Ta3TiZn2Si2 (Fmm2)

Ta3TiZn2Si2 was built from Ti2ZnSi (Pmmm; itself made from TiGa by substitution) by replacing 75% of the Ti by Ta in an ordered pattern.

PBEsol: plane-wave DFT (GPAW), gave the structure
MACE-MPA-0: machine-learned potential, relaxed for itself

Computing times, on virtual CPUs of a shared server
Method | k-points | One run
PBEsol (GPAW) | 9×9×9 | 2.1 min on 8 CPUs
MACE-MPA-0 | n/a | under 1 s on 1 CPU
One run is the wall time to compute the 8-atom cell from scratch, at fixed geometry with those k-points, plus any analysis of its bands, orbitals and charges, which differs between methods.

A machine-learned potential finds that this structure, once disturbed, distorts and gains at least 19 meV per atom. The density of states is a broadened average over interpolated bands, and can be 20% or more from the value at the Fermi level itself.

Property | PBEsol | MACE-MPA-0
Formation energy (eV/atom) | −0.227 | −0.200
Volume per atom (Å³) | 15.08 | 15.25
Density of states within 0.4 eV of E_F (states/eV per atom) | 0.46 | n/a

It has no band gap in PBEsol, and the states at the Fermi level are mainly Ta d and Ti d.

At 0 K, MACE-MPA-0 finds it unstable, with imaginary vibration at the zone centre (down to 37i cm⁻¹).

Orthorhombic, Fmm2 (No. 42), with a = 5.576 Å, b = 7.765 Å, c = 11.147 Å
Si 8b (1/4, 1/4, 0.2488)
Ta 4a (0, 0, 0.8739), 4a (0, 0, 0.3713), 4a (0, 0, 0.6273)
Ti 4a (0, 0, 0.1260)
Zn 8b (1/4, 1/4, 0.0020)